Relaxed structures from a DFT study of interstitial Ta in HfO2 (Pca21)

They can include metastable forms and reference structures, such as a clean host or a free molecule. Learned potentials proposed many of the starting structures, and made any amorphous part.

A periodic cell (Hf64O128Ta, charge +3, atomic moments summing to 1.7 μB), relaxed in r2SCAN:
193
Lattice="0 10.0601 10.1175 0 10.0601 -10.1175 -10.4923 10.0601 0" pbc="T T T"
O -1.102 10.172 -8.806
O -3.816 14.894 -8.848
O -6.435 15.277 -8.849
O -1.902 12.879 -8.339
O -7.102 17.883 -8.273
Hf -5.41 13.905 -7.58
Hf -8.033 16.217 -7.563
Hf -0.248 8.783 -7.479
Hf -2.799 11.242 -7.545
O -1.48 10.209 -6.273
O -4.034 14.903 -6.318
O -6.662 15.273 -6.315
O -9.386 19.971 -6.313
O -0.755 7.837 -5.753
O -3.351 12.229 -5.767
O -5.954 12.914 -5.772
O -0.749 12.896 -5.803
O -8.616 17.284 -5.809
O -3.352 17.282 -5.805
O -5.962 17.924 -5.751
O -8.676 22.343 -5.561
Hf -5.087 11.23 -5.054
Hf -2.462 13.915 -5.053
Hf -2.511 8.854 -5.02
Hf -7.688 13.896 -5.047
Hf -10.32 16.226 -5.038
Hf -5.07 16.241 -5.041
Hf -7.703 18.918 -5.031
Hf -10.432 21.31 -4.959
O -1.199 5.208 -3.784
O -3.867 9.859 -3.783
O -6.485 10.243 -3.788
O -1.25 10.212 -3.763
O -9.074 14.902 -3.796
O -3.845 14.88 -3.783
O -6.453 15.258 -3.796
O -1.229 15.265 -3.788
O -9.099 19.923 -3.803
O -3.838 19.925 -3.785
O -6.461 20.308 -3.817
O -9.091 24.944 -3.789
O -1.887 12.879 -3.295
O -9.773 17.272 -3.264
O -7.151 17.96 -3.258
O -1.912 7.875 -3.226
O -4.536 12.217 -3.229
O -7.15 12.903 -3.238
O -4.536 17.254 -3.245
O -1.922 17.939 -3.241
O -9.831 22.248 -3.157
O -7.157 22.982 -3.243
Hf -8.107 11.193 -2.686
Hf -2.764 11.211 -2.565
Hf -8.045 16.304 -2.565
Hf -0.175 3.851 -2.527
Hf -2.784 6.198 -2.511
Hf -5.429 8.863 -2.525
Hf -0.153 8.889 -2.516
Hf -5.399 13.902 -2.538
Hf -0.167 13.908 -2.503
Hf -2.801 16.259 -2.532
Hf -5.396 18.964 -2.525
Hf -8.035 21.289 -2.525
O -1.395 5.214 -1.261
O -3.984 9.831 -1.256
O -6.813 10.214 -1.269
O -4.032 14.893 -1.253
O -9.273 14.951 -1.28
O -1.397 15.3 -1.266
O -6.601 15.354 -1.312
O -9.256 19.914 -1.266
O -4.031 19.926 -1.253
O -6.643 20.312 -1.279
O -9.27 24.949 -1.266
O -1.387 10.262 -1.248
O -5.94 7.84 -0.753
O -3.213 12.314 -0.815
O -8.615 12.395 -0.801
O -8.599 27.285 -0.786
O -0.695 2.857 -0.731
O -3.299 7.185 -0.708
O -0.66 7.887 -0.729
O -0.662 12.954 -0.685
O -8.536 17.242 -0.709
O -3.303 17.257 -0.718
O -5.922 17.967 -0.714
O -0.697 17.951 -0.716
O -8.538 22.283 -0.713
O -3.325 22.302 -0.729
O -5.934 22.982 -0.706
O -5.993 12.88 -0.639
Hf -7.708 14.236 -0.059
Hf -2.448 3.852 0.002
Hf -5.036 6.161 0.002
Hf -2.366 8.844 0.016
Hf -10.414 11.232 0.024
Hf -2.395 13.977 0.012
Hf -10.327 16.287 0.018
Hf -5.026 16.31 -0.001
Hf -2.445 18.935 0.02
Hf -7.674 18.955 0.002
Hf -10.281 21.297 0.007
Hf -5.056 21.296 0.01
Hf -7.685 23.967 0.008
Hf -10.323 26.312 -0.016
Hf -7.647 8.628 0.082
Hf -4.634 11.238 0.098
Ta -7.276 11.467 0.301
O -6.095 10.04 1.145
O -8.726 10.121 1.151
O -6.447 15.285 1.249
O -1.196 5.205 1.267
O -3.573 9.936 1.32
O -1.086 10.233 1.296
O -9.062 14.936 1.273
O -3.817 14.906 1.277
O -1.185 15.304 1.279
O -9.017 19.942 1.263
O -3.779 19.946 1.281
O -6.415 20.302 1.263
O -9.074 24.99 1.266
O -9.699 27.442 1.716
O -4.488 7.215 1.773
O -1.859 7.847 1.796
O -7.168 12.859 1.752
O -1.88 12.928 1.786
O -9.76 17.268 1.805
O -4.522 17.266 1.809
O -7.147 17.948 1.82
O -1.92 17.913 1.833
O -9.75 22.305 1.817
O -4.531 22.289 1.824
O -7.152 22.987 1.82
O -9.797 12.257 1.852
O -4.441 12.271 1.86
Hf -0.192 3.87 2.549
Hf -2.776 6.196 2.534
Hf -0.133 8.873 2.546
Hf -5.38 13.947 2.54
Hf -0.153 13.903 2.528
Hf -5.406 18.949 2.533
Hf -8.017 21.294 2.532
Hf -5.329 8.818 2.615
Hf -2.668 11.281 2.638
Hf -2.796 16.243 2.555
Hf -8.037 16.305 2.569
Hf -8.192 11.316 2.888
O -1.418 5.211 3.801
O -4.03 9.898 3.816
O -6.702 10.196 3.754
O -1.389 10.212 3.837
O -9.278 14.891 3.799
O -4.042 14.877 3.805
O -6.636 15.271 3.78
O -1.408 15.261 3.808
O -9.266 19.925 3.781
O -4.061 19.922 3.812
O -6.652 20.302 3.798
O -9.28 24.954 3.798
O -6.028 12.855 4.255
O -0.734 12.876 4.297
O -3.343 17.239 4.343
O -5.956 17.93 4.332
O -0.709 7.866 4.354
O -3.331 12.24 4.395
O -8.582 17.247 4.35
O -8.571 22.272 4.366
Hf -7.684 18.925 5.038
Hf -10.333 21.273 5.038
Hf -2.445 8.861 5.093
Hf -5.074 11.237 5.075
Hf -2.443 13.919 5.094
Hf -7.676 13.972 5.099
Hf -10.339 16.254 5.079
Hf -5.069 16.267 5.072
O -3.831 14.91 6.33
O -6.453 15.271 6.317
O -9.107 19.884 6.277
O -1.211 10.252 6.353
O -9.791 22.3 6.82
O -4.542 12.231 6.863
O -1.906 12.92 6.883
O -9.79 17.25 6.875
O -4.532 17.279 6.866
O -7.154 17.931 6.852
Hf -0.179 8.875 7.606
Hf -2.799 11.228 7.597
Hf -5.413 13.901 7.613
Hf -8.04 16.237 7.565
O -6.653 15.271 8.848
O -9.376 20.051 8.814
O -1.455 10.257 8.899
O -4.021 14.889 8.854

A periodic cell (Hf64O128Ta, charge +1), relaxed in r2SCAN:
193
Lattice="0 10.0601 10.1175 0 10.0601 -10.1175 -10.4923 10.0601 0" pbc="T T T"
O -6.453 15.265 -8.867
O -1.204 10.223 -8.832
O -3.83 14.898 -8.842
O -1.878 12.876 -8.349
O -7.108 17.868 -8.267
Hf -0.171 8.873 -7.569
Hf -2.802 11.235 -7.574
Hf -5.417 13.909 -7.592
Hf -8.053 16.219 -7.573
O -1.431 10.237 -6.314
O -4.033 14.899 -6.324
O -6.66 15.269 -6.336
O -9.319 19.95 -6.277
O -6.645 20.241 -6.26
O -0.71 7.875 -5.796
O -3.337 12.234 -5.784
O -5.951 12.909 -5.815
O -0.725 12.904 -5.815
O -8.578 17.259 -5.788
O -3.322 17.269 -5.78
O -5.943 17.921 -5.745
O -8.642 22.34 -5.704
Hf -2.463 8.875 -5.056
Hf -5.085 11.238 -5.062
Hf -7.7 13.915 -5.083
Hf -2.455 13.915 -5.063
Hf -5.062 16.246 -5.048
Hf -10.329 16.254 -5.049
Hf -7.7 18.901 -5
Hf -10.371 21.31 -5.009
O -1.171 5.194 -3.78
O -3.839 9.87 -3.801
O -6.459 10.24 -3.799
O -1.227 10.238 -3.788
O -9.049 14.915 -3.794
O -3.831 14.894 -3.792
O -6.444 15.284 -3.807
O -1.216 15.277 -3.796
O -9.076 19.949 -3.783
O -3.82 19.939 -3.786
O -6.443 20.315 -3.771
O -9.085 24.963 -3.798
O -7.12 12.916 -3.354
O -1.902 7.876 -3.262
O -4.537 12.236 -3.261
O -1.907 12.902 -3.277
O -9.769 17.307 -3.287
O -7.159 22.981 -3.267
O -4.522 17.271 -3.246
O -7.149 17.964 -3.227
O -1.889 17.953 -3.231
O -9.805 22.289 -3.216
Hf -8.088 11.289 -2.667
Hf -0.121 3.823 -2.493
Hf -2.779 6.205 -2.527
Hf -5.417 8.872 -2.532
Hf -0.164 8.908 -2.529
Hf -2.799 11.23 -2.544
Hf -5.437 13.909 -2.544
Hf -0.18 13.917 -2.52
Hf -8.061 16.302 -2.54
Hf -2.797 16.265 -2.535
Hf -5.399 18.96 -2.513
Hf -8.035 21.302 -2.52
O -1.434 5.239 -1.258
O -3.998 9.834 -1.272
O -1.41 10.273 -1.268
O -4.062 14.893 -1.263
O -9.344 15.073 -1.282
O -6.644 15.321 -1.303
O -1.423 15.29 -1.266
O -9.28 19.946 -1.268
O -4.032 19.933 -1.259
O -6.654 20.32 -1.261
O -9.295 24.957 -1.271
O -9.207 10.078 -1.21
O -6.632 10.21 -1.229
O -8.844 12.639 -1.117
O -0.815 2.88 -0.76
O -3.353 12.27 -0.769
O -6.14 12.819 -0.773
O -8.611 27.308 -0.776
O -3.314 7.191 -0.715
O -5.93 7.822 -0.746
O -0.7 7.922 -0.737
O -0.718 12.931 -0.719
O -8.567 17.305 -0.709
O -3.31 17.256 -0.72
O -5.933 17.967 -0.707
O -0.676 17.977 -0.707
O -8.575 22.299 -0.722
O -3.35 22.3 -0.736
O -5.957 22.976 -0.732
Hf -2.48 3.876 -0.011
Hf -5.052 6.171 0.008
Hf -2.438 8.885 -0.003
Hf -4.963 11.197 0.022
Hf -10.468 11.295 0.026
Hf -2.457 13.928 -0.004
Hf -7.756 14.127 -0.04
Hf -10.36 16.325 0.023
Hf -5.058 16.289 0
Hf -2.452 18.936 0.011
Hf -7.69 18.967 0.006
Hf -10.319 21.303 -0.004
Hf -5.07 21.298 0.001
Hf -7.698 23.975 -0.005
Hf -10.333 26.316 -0.006
Hf -7.63 8.695 0.082
Ta -7.736 11.399 0.137
O -6.463 15.301 1.25
O -1.216 5.212 1.267
O -8.967 9.937 1.3
O -3.774 9.873 1.283
O -6.372 10.163 1.301
O -1.191 10.253 1.264
O -3.838 14.907 1.26
O -9.097 14.952 1.274
O -1.213 15.286 1.263
O -9.072 19.943 1.255
O -3.82 19.935 1.266
O -6.441 20.317 1.269
O -9.088 24.966 1.253
O -9.707 12.299 1.714
O -7.155 12.846 1.696
O -4.515 7.198 1.806
O -1.893 7.869 1.788
O -4.512 12.248 1.79
O -1.92 12.918 1.781
O -9.781 17.287 1.825
O -4.529 17.271 1.804
O -1.904 17.934 1.813
O -7.162 17.962 1.819
O -9.784 22.298 1.799
O -4.526 22.299 1.8
O -7.16 22.978 1.794
O -9.742 27.364 1.767
Hf -0.17 3.866 2.522
Hf -2.784 6.204 2.536
Hf -0.171 8.897 2.527
Hf -2.776 11.248 2.547
Hf -5.423 13.915 2.507
Hf -0.184 13.906 2.518
Hf -2.797 16.257 2.535
Hf -5.416 18.953 2.53
Hf -8.032 21.296 2.52
Hf -5.374 8.843 2.587
Hf -8.045 16.299 2.552
Hf -8.03 11.211 2.778
O -1.412 5.214 3.792
O -4.033 9.88 3.809
O -1.423 10.232 3.791
O -9.288 14.906 3.793
O -4.057 14.888 3.784
O -6.661 15.262 3.773
O -1.423 15.274 3.8
O -9.275 19.918 3.78
O -4.047 19.932 3.795
O -6.662 20.303 3.792
O -9.302 24.957 3.789
O -0.706 7.885 4.337
O -3.344 12.243 4.342
O -6.015 12.853 4.257
O -0.74 12.889 4.277
O -3.331 17.256 4.332
O -5.955 17.935 4.328
O -8.576 22.29 4.299
O -8.573 17.253 4.355
Hf -10.339 21.281 5.002
Hf -2.439 8.88 5.079
Hf -5.065 11.233 5.078
Hf -2.44 13.911 5.074
Hf -7.695 13.953 5.07
Hf -10.331 16.268 5.064
Hf -5.064 16.263 5.055
Hf -7.689 18.939 5.057
O -1.196 10.245 6.322
O -3.819 14.912 6.32
O -6.448 15.272 6.305
O -9.1 19.904 6.315
O -9.796 22.322 6.695
O -4.534 12.247 6.853
O -1.899 12.912 6.857
O -9.792 17.268 6.867
O -4.532 17.272 6.856
O -7.154 17.933 6.856
Hf -0.155 8.9 7.607
Hf -2.791 11.247 7.59
Hf -5.424 13.916 7.591
Hf -8.048 16.257 7.573
O -1.428 10.236 8.847
O -4.043 14.895 8.848
O -6.669 15.269 8.835

A periodic cell (Hf64O128Ta, charge -1), relaxed in r2SCAN:
193
Lattice="0 10.0601 10.1175 0 10.0601 -10.1175 -10.4923 10.0601 0" pbc="T T T"
O -1.097 10.229 -8.894
O -3.82 14.897 -8.86
O -6.43 15.273 -8.872
O -1.941 12.955 -8.281
O -7.085 17.872 -8.279
Hf -0.166 8.886 -7.578
Hf -2.758 11.244 -7.599
Hf -5.393 13.912 -7.607
Hf -8.027 16.244 -7.575
O -1.418 10.251 -6.325
O -4.03 14.911 -6.331
O -6.647 15.275 -6.337
O -9.317 19.936 -6.277
O -0.699 7.875 -5.798
O -3.306 12.232 -5.789
O -5.925 12.913 -5.832
O -8.568 17.271 -5.795
O -3.34 17.287 -5.817
O -5.943 17.944 -5.753
O -0.713 12.973 -5.68
O -8.589 22.323 -5.542
Hf -2.445 8.885 -5.062
Hf -5.059 11.244 -5.076
Hf -7.674 13.899 -5.073
Hf -5.064 16.256 -5.052
Hf -7.691 18.951 -5.06
Hf -2.462 13.92 -5.035
Hf -10.304 16.26 -5.038
Hf -10.356 21.322 -5.015
O -6.423 10.217 -3.857
O -1.14 5.183 -3.774
O -3.819 9.863 -3.802
O -1.215 10.244 -3.795
O -9.023 14.899 -3.781
O -3.829 14.915 -3.792
O -6.438 15.269 -3.816
O -1.207 15.281 -3.786
O -9.076 19.932 -3.79
O -3.835 19.919 -3.798
O -6.454 20.326 -3.82
O -9.065 24.959 -3.782
O -7.081 12.859 -3.377
O -1.883 7.873 -3.271
O -4.503 12.238 -3.277
O -9.761 17.285 -3.27
O -4.537 17.265 -3.251
O -1.92 17.928 -3.294
O -7.154 17.967 -3.258
O -1.909 12.919 -3.24
O -9.822 22.258 -3.161
O -7.157 23.004 -3.214
Hf -8.091 11.217 -2.666
Hf -0.085 3.795 -2.473
Hf -2.754 6.2 -2.523
Hf -5.421 8.879 -2.539
Hf -0.144 8.902 -2.538
Hf -2.781 11.23 -2.549
Hf -5.432 13.9 -2.533
Hf -0.163 13.917 -2.522
Hf -8.024 16.289 -2.527
Hf -2.791 16.276 -2.531
Hf -5.407 18.965 -2.54
Hf -8.032 21.302 -2.539
O -6.834 10.089 -1.385
O -1.412 5.218 -1.256
O -4.028 9.87 -1.255
O -1.397 10.261 -1.271
O -4.024 14.898 -1.267
O -9.319 15.045 -1.268
O -6.612 15.312 -1.311
O -1.395 15.295 -1.271
O -9.268 19.939 -1.275
O -4.071 19.944 -1.267
O -1.515 20.224 -1.348
O -6.658 20.316 -1.291
O -9.269 24.944 -1.266
O -8.656 12.566 -1.224
O -5.926 7.801 -0.79
O -3.229 12.301 -0.784
O -8.586 27.285 -0.78
O -3.291 7.203 -0.732
O -0.676 7.903 -0.743
O -5.964 12.868 -0.747
O -0.659 12.956 -0.698
O -8.55 17.294 -0.711
O -3.312 17.273 -0.734
O -0.702 17.92 -0.74
O -5.929 17.961 -0.727
O -8.529 22.286 -0.712
O -3.305 22.296 -0.728
O -5.92 22.987 -0.718
O -0.664 2.893 -0.647
Hf -2.429 3.847 0.002
Hf -5.039 6.171 -0.015
Hf -7.634 8.714 0.042
Hf -2.405 8.882 -0.001
Hf -2.409 13.965 -0.007
Hf -7.756 14.069 0.024
Hf -10.341 16.296 0.013
Hf -5.047 16.283 -0.022
Hf -7.67 18.961 -0.009
Hf -2.412 18.963 -0.009
Hf -10.287 21.311 -0.014
Hf -5.05 21.304 -0.008
Hf -7.679 23.979 -0.01
Hf -10.308 26.324 -0.021
Hf -4.786 11.287 0.129
Hf -10.075 11.376 0.12
Ta -7.395 11.469 0.181
O -6.143 10.029 1.145
O -9.025 19.95 1.238
O -6.405 20.307 1.24
O -1.224 5.248 1.276
O -3.616 9.918 1.325
O -8.81 9.98 1.268
O -1.105 10.251 1.261
O -9.134 14.885 1.31
O -3.817 14.914 1.262
O -6.453 15.336 1.255
O -1.183 15.31 1.271
O -3.775 19.949 1.254
O -9.06 24.975 1.263
O -9.716 27.396 1.743
O -4.479 7.217 1.756
O -1.86 7.869 1.784
O -7.084 12.909 1.839
O -1.875 12.937 1.775
O -9.747 17.273 1.8
O -4.506 17.274 1.794
O -7.146 17.966 1.821
O -1.885 17.95 1.827
O -9.751 22.309 1.793
O -4.519 22.289 1.802
O -7.135 22.983 1.785
O -4.438 12.278 1.885
O -9.944 12.186 2.154
Hf -2.779 6.205 2.516
Hf -0.131 8.883 2.512
Hf -0.147 13.92 2.519
Hf -5.4 13.968 2.535
Hf -8.032 16.288 2.541
Hf -2.772 16.271 2.538
Hf -5.385 18.954 2.512
Hf -8.002 21.299 2.5
Hf -0.213 3.907 2.602
Hf -5.335 8.847 2.575
Hf -2.684 11.28 2.598
Hf -8.149 11.331 2.753
O -9.239 19.919 3.741
O -1.424 5.238 3.814
O -4.007 9.898 3.807
O -6.65 10.234 3.756
O -1.376 10.212 3.779
O -9.268 14.915 3.823
O -4.012 14.905 3.804
O -6.63 15.295 3.78
O -1.396 15.278 3.806
O -4.022 19.935 3.784
O -6.631 20.311 3.758
O -9.282 24.964 3.801
O -0.689 7.88 4.323
O -5.943 12.924 4.338
O -0.725 12.877 4.261
O -8.559 17.259 4.334
O -3.311 17.268 4.328
O -5.921 17.941 4.305
O -8.555 22.29 4.281
O -3.289 12.23 4.403
Hf -7.66 18.94 5.021
Hf -10.309 21.268 4.986
Hf -2.438 8.878 5.061
Hf -5.061 11.244 5.054
Hf -2.404 13.919 5.099
Hf -7.66 13.962 5.091
Hf -10.316 16.282 5.091
Hf -5.041 16.279 5.067
O -9.097 19.883 6.249
O -1.21 10.258 6.277
O -3.793 14.914 6.324
O -6.419 15.273 6.312
O -9.812 22.303 6.679
O -7.133 17.908 6.799
O -4.544 12.232 6.862
O -1.888 12.926 6.914
O -9.782 17.257 6.873
O -4.508 17.273 6.854
Hf -0.183 8.917 7.589
Hf -2.784 11.222 7.579
Hf -5.397 13.909 7.594
Hf -8.028 16.261 7.57
O -4.017 14.899 8.842
O -6.65 15.262 8.834
O -9.395 19.991 8.81

A periodic cell (Hf64O128Ta, charge +5), relaxed in r2SCAN:
193
Lattice="0 10.0601 10.1175 0 10.0601 -10.1175 -10.4923 10.0601 0" pbc="T T T"
O -3.805 14.895 -8.854
O -1.042 10.141 -8.806
O -6.421 15.298 -8.841
O -1.865 12.836 -8.392
O -7.01 17.907 -8.209
Hf -5.397 13.896 -7.583
Hf -0.224 8.777 -7.463
Hf -2.787 11.242 -7.544
Hf -7.992 16.208 -7.545
O -9.33 20.039 -6.418
O -1.461 10.187 -6.284
O -4.03 14.907 -6.324
O -6.658 15.273 -6.303
O -8.642 17.312 -5.874
O -3.358 17.304 -5.852
O -0.743 7.827 -5.757
O -3.351 12.223 -5.789
O -5.953 12.909 -5.774
O -0.762 12.877 -5.831
O -5.929 17.934 -5.762
O -8.704 22.366 -5.515
Hf -5.082 11.218 -5.065
Hf -2.455 13.905 -5.059
Hf -5.064 16.245 -5.052
Hf -7.689 18.912 -5.074
Hf -2.513 8.849 -5.025
Hf -7.682 13.878 -5.038
Hf -10.3 16.223 -5.029
Hf -10.443 21.291 -4.988
O -9.109 19.905 -3.86
O -1.187 5.206 -3.797
O -3.876 9.838 -3.777
O -6.489 10.244 -3.789
O -1.258 10.205 -3.781
O -9.05 14.906 -3.787
O -3.842 14.873 -3.792
O -6.43 15.253 -3.798
O -1.232 15.257 -3.801
O -3.853 19.925 -3.782
O -6.481 20.3 -3.849
O -9.097 24.937 -3.788
O -4.506 12.215 -3.269
O -1.871 12.863 -3.322
O -9.75 17.259 -3.268
O -4.518 17.253 -3.269
O -7.144 17.935 -3.307
O -1.924 17.937 -3.256
O -7.14 22.97 -3.275
O -1.9 7.866 -3.243
O -7.134 12.892 -3.232
O -9.836 22.222 -3.163
Hf -8.161 11.188 -2.759
Hf -2.753 11.194 -2.596
Hf -5.355 13.903 -2.592
Hf -8.017 16.294 -2.554
Hf -8.039 21.279 -2.551
Hf -0.176 3.862 -2.538
Hf -2.785 6.212 -2.508
Hf -5.442 8.853 -2.509
Hf -0.14 8.886 -2.546
Hf -0.154 13.891 -2.519
Hf -2.795 16.261 -2.546
Hf -5.397 18.956 -2.542
O -1.403 5.218 -1.273
O -6.97 10.099 -1.316
O -1.383 10.253 -1.258
O -9.295 14.942 -1.265
O -4.028 14.88 -1.263
O -6.604 15.217 -1.3
O -1.368 15.328 -1.288
O -9.244 19.901 -1.295
O -4.047 19.915 -1.253
O -6.64 20.296 -1.304
O -9.258 24.953 -1.274
O -3.998 9.863 -1.223
O -1.504 20.325 -1.199
O -3.128 12.367 -0.867
O -8.618 27.306 -0.877
O -0.673 2.865 -0.755
O -0.647 7.882 -0.76
O -8.539 12.394 -0.801
O -5.935 17.912 -0.768
O -3.331 22.317 -0.754
O -3.308 7.209 -0.732
O -5.988 7.853 -0.709
O -5.846 12.588 -0.665
O -0.629 12.974 -0.699
O -8.518 17.212 -0.707
O -3.301 17.243 -0.729
O -0.702 17.956 -0.747
O -8.516 22.281 -0.744
O -5.935 22.986 -0.705
Hf -10.304 26.328 -0.058
Hf -2.447 3.854 -0.012
Hf -5.029 6.168 0
Hf -2.322 8.819 0.026
Hf -10.433 11.264 0.04
Hf -2.344 14.034 -0.009
Hf -7.791 14.237 -0.019
Hf -10.337 16.296 0.023
Hf -5.016 16.296 -0.007
Hf -7.662 18.948 -0.019
Hf -2.439 18.923 0.016
Hf -10.266 21.299 -0.018
Hf -5.045 21.299 -0.004
Hf -7.685 23.963 0
Ta -7.165 11.386 0.115
Hf -7.72 8.505 0.198
Hf -4.334 11.281 0.197
O -8.553 10.289 1.039
O -5.989 10.157 1.065
O -6.443 15.231 1.245
O -8.978 19.948 1.24
O -6.393 20.294 1.243
O -1.19 5.186 1.257
O -1.02 10.224 1.284
O -3.792 14.911 1.27
O -9.066 14.957 1.296
O -1.145 15.331 1.269
O -3.748 19.949 1.281
O -9.059 25.053 1.263
O -3.46 9.949 1.409
O -9.527 27.637 1.54
O -7.146 12.751 1.576
O -4.441 7.247 1.739
O -1.853 12.935 1.712
O -1.803 7.808 1.754
O -9.727 17.274 1.792
O -4.497 17.267 1.786
O -7.113 17.934 1.795
O -1.867 17.885 1.823
O -9.712 22.333 1.773
O -4.513 22.29 1.813
O -7.138 22.999 1.813
O -9.737 12.281 1.879
O -4.375 12.311 1.933
Hf -2.762 6.189 2.522
Hf -0.107 8.869 2.528
Hf -0.135 13.91 2.495
Hf -5.362 13.971 2.549
Hf -5.385 18.953 2.516
Hf -8.001 21.297 2.511
Hf -0.196 3.862 2.553
Hf -5.243 8.838 2.624
Hf -2.78 16.247 2.554
Hf -8.026 16.327 2.579
Hf -2.574 11.393 2.779
Hf -8.08 11.463 2.977
O -6.676 10.166 3.692
O -1.419 5.198 3.792
O -4.01 9.941 3.849
O -1.372 10.155 3.841
O -9.267 14.883 3.8
O -4.05 14.874 3.81
O -1.395 15.238 3.801
O -6.618 15.262 3.786
O -9.248 19.929 3.755
O -4.047 19.909 3.813
O -6.639 20.304 3.782
O -9.276 24.949 3.795
O -6.191 12.749 4.097
O -0.853 12.75 4.142
O -0.713 7.846 4.337
O -8.574 17.245 4.343
O -3.336 17.228 4.338
O -5.949 17.925 4.3
O -3.389 12.293 4.444
O -8.592 22.276 4.351
Hf -7.664 18.923 5.019
Hf -10.337 21.249 5.007
Hf -2.448 8.847 5.098
Hf -5.091 11.236 5.083
Hf -7.683 14.006 5.12
Hf -2.446 13.955 5.115
Hf -10.348 16.256 5.075
Hf -5.069 16.284 5.079
O -9.123 19.864 6.236
O -1.219 10.263 6.35
O -3.827 14.923 6.33
O -6.446 15.262 6.314
O -7.129 17.918 6.815
O -9.793 22.333 6.753
O -4.558 12.235 6.855
O -1.898 12.924 6.862
O -9.791 17.251 6.851
O -4.541 17.281 6.875
Hf -8.035 16.238 7.537
Hf -0.193 8.878 7.597
Hf -2.802 11.226 7.592
Hf -5.411 13.9 7.632
O -9.483 20.169 8.75
O -6.656 15.278 8.847
O -4.02 14.901 8.855
